Relaxed structures: Mn6CuAlC2

In Mn6CuAlC2, every Cu atom was replaced by Ni, Ag or Au. Each began in the structure of Mn6CuAlC2, and the atoms and the lattice relaxed within its symmetry.

Mn6AuAlC2 (P4/mmm), spin-polarized, relaxed in PBEsol:
{"group": "P4/mmm", "cell": {"a": 3.797, "c": 7.705}, "sites": [["Al", "1b", 0, 0, 0.5], ["Au", "1a", 0, 0, 0], ["C", "2h", 0.5, 0.5, 0.2521], ["Mn", "1c", 0.5, 0.5, 0], ["Mn", "1d", 0.5, 0.5, 0.5], ["Mn", "4i", 0, 0.5, 0.2678]]}

Mn6AuAlC2 (P4/mmm), held on the lattice of Mn6CuAlC2, spin-polarized, relaxed in PBEsol:
{"group": "P4/mmm", "cell": {"a": 3.764, "c": 7.558}, "sites": [["Al", "1b", 0, 0, 0.5], ["Au", "1a", 0, 0, 0], ["C", "2h", 0.5, 0.5, 0.2516], ["Mn", "1c", 0.5, 0.5, 0], ["Mn", "1d", 0.5, 0.5, 0.5], ["Mn", "4i", 0, 0.5, 0.2664]]}
